Relaxed structures: Rh3Te2

The amount of Br in Rh3Te2 was varied, by putting it in place of one Te atom (7-fold site) in cells of 30, 20 and 10 atoms. In each cell the atoms and the lattice relaxed.

Br substituting for Te (7-fold site) in Rh3Te2 (Cmcm), 8.33% Br, relaxed in PBEsol (VASP):
{"group": "Amm2", "cell": {"a": 7.714, "b": 11.091, "c": 12.33}, "sites": [["Br", "2a", 0, 0, 0.5964], ["Rh", "2a", 0, 0, 0.8009], ["Rh", "2b", 0.5, 0, 0.8701], ["Rh", "4c", 0.1901, 0, 0.9951], ["Rh", "4c", 0.3083, 0, 0.6709], ["Rh", "4d", 0, 0.1723, 0.2966], ["Rh", "4e", 0.5, 0.1542, 0.3664], ["Rh", "8f", 0.1942, 0.1725, 0.4904], ["Rh", "8f", 0.3105, 0.1693, 0.1726], ["Te", "2b", 0.5, 0, 0.0829], ["Te", "4c", 0.2393, 0, 0.3357], ["Te", "4d", 0, 0.1681, 0.0857], ["Te", "4e", 0.5, 0.1637, 0.5788], ["Te", "8f", 0.2551, 0.1673, 0.8349]]}

Br substituting for Te (7-fold site) in Rh3Te2 (Cmcm), 12.5% Br, relaxed in PBEsol (VASP):
20
Lattice="-1.8535 6.1435 0 7.3994 -0.0043 0 -3.6997 0.0022 -7.7284" pbc="T T T"
Te 0.005 0.007 -7.718
Rh -1.772 1.933 -7.282
Rh 1.783 1.943 -7.305
Te 0.008 3.122 -5.796
Br -3.728 3.181 -5.796
Rh -3.751 5.702 -5.796
Rh 0.037 5.714 -5.796
Rh -1.772 1.933 -4.311
Rh 1.783 1.943 -4.287
Te 0.005 0.007 -3.875
Te 3.691 0.049 -3.857
Rh 0.011 4.167 -3.396
Rh 3.687 4.158 -3.402
Rh 1.848 0.415 -1.925
Rh 5.547 0.413 -1.939
Te 1.849 3.033 -1.919
Te 5.549 3.031 -1.945
Rh -0.012 4.161 -0.462
Rh 3.711 4.165 -0.469
Te -0.008 0.051 -0.007

Br substituting for Te (7-fold site) in Rh3Te2 (Cmcm), 25% Br, relaxed in PBEsol (VASP) (doubtful):
10
Lattice="-3.6554 0 0 1.8277 6.1004 0 0 0 -7.7997" pbc="T T T"
Te 0 0.044 -7.794
Rh -1.828 1.915 -7.385
Br 0 3.157 -5.85
Rh 0 5.663 -5.85
Rh -1.828 1.915 -4.315
Te 0 0.044 -3.905
Rh 0 4.127 -3.443
Rh -1.828 0.397 -1.95
Te -1.828 3.012 -1.95
Rh 0 4.127 -0.457
